Crystal record: PbLa2TiO6 (P21/c)

This crystal was built from MgLa2TiO6 (P21/c) by replacing Mg by Pb.

Method
Structure relaxed by HSE06 in our DFT code. Also run on that structure: the hybrid DD-RSH-CAM+SOC (our DFT code). Relaxed separately: r2SCAN (our DFT code).

Computing times, on virtual CPUs of a shared Intel Xeon server
Method | k-points | One run
HSE06 (our DFT code) | 8×6×4 | 2.2 min on 12 CPUs
HSE06 (VASP) | 3×3×2 | not given
r2SCAN (our DFT code) | 8×6×4 | 4.9 min on 2 CPUs
r2SCAN+rVV10 (our DFT code) | 8×6×4 | 3 min on 6 CPUs
DD-RSH-CAM+SOC (our DFT code) | 4×4×3 | 6.1 min on 12 CPUs
One run is the wall time to compute the 20-atom cell from scratch, at fixed geometry with those k-points, plus any analysis of its bands, orbitals and charges, which differs between methods. One run of DD-RSH-CAM+SOC (our DFT code) leaves out the run for its permittivity. Semilocal runs correct the energies, forces and stresses of HSE06 (VASP) for a coarse k-mesh, and a single run's time leaves them out.

DD-RSH-CAM is a range-separated dielectric-dependent hybrid on PBE, with full exact exchange at short range and a share 1/ε∞ at long range. Its range is here the published mean, and isn't fitted. By the cell's electronic permittivity in r2SCAN, 1/ε∞ is 17.2%.

Properties
Property | HSE06 | r2SCAN | DD-RSH-CAM+SOC
Band gap (eV) | 3.02 | 2.20 | 3.47
Formation energy (eV/atom) | −2.897 | −3.070 | n/a
Volume per atom (Å³) | 14.61 | 14.67 | n/a
Harmonic-mean electron mass (m_e) | n/a | 0.810 | n/a
Harmonic-mean hole mass (m_e) | n/a | 0.85 | n/a

In HSE06 the gap is indirect.

Stability
At 0 K, the machine-learned potential SevenNet-l3i5 finds it unstable, with imaginary vibration at the zone centre (down to 71i cm⁻¹).

Structure
The crystal is monoclinic (P21/c). Its primitive cell in extended XYZ format, in Å:
20
Lattice="5.6891 0 -0.0308 0 6.1326 0 -5.7267 0 8.4044" pbc="T T T"
O -3.594 3.549 6.598
O 3.556 2.584 1.775
O 0.693 0.482 5.977
O -0.731 5.65 2.396
O -1.654 0.978 4.56
O 1.617 5.154 3.813
O -1.247 4.045 8.015
O 1.209 2.088 0.358
O -0.914 4.504 4.944
O 0.877 1.629 3.43
O -1.987 1.437 7.632
O 1.949 4.695 0.742
Pb -2.863 3.066 4.202
Pb 0 0 0
Ti 2.845 3.066 -0.015
Ti -0.019 0 4.187
La 0.08 3.388 1.991
La -0.117 2.745 6.382
La 2.746 0.321 2.18
La -2.784 5.811 6.193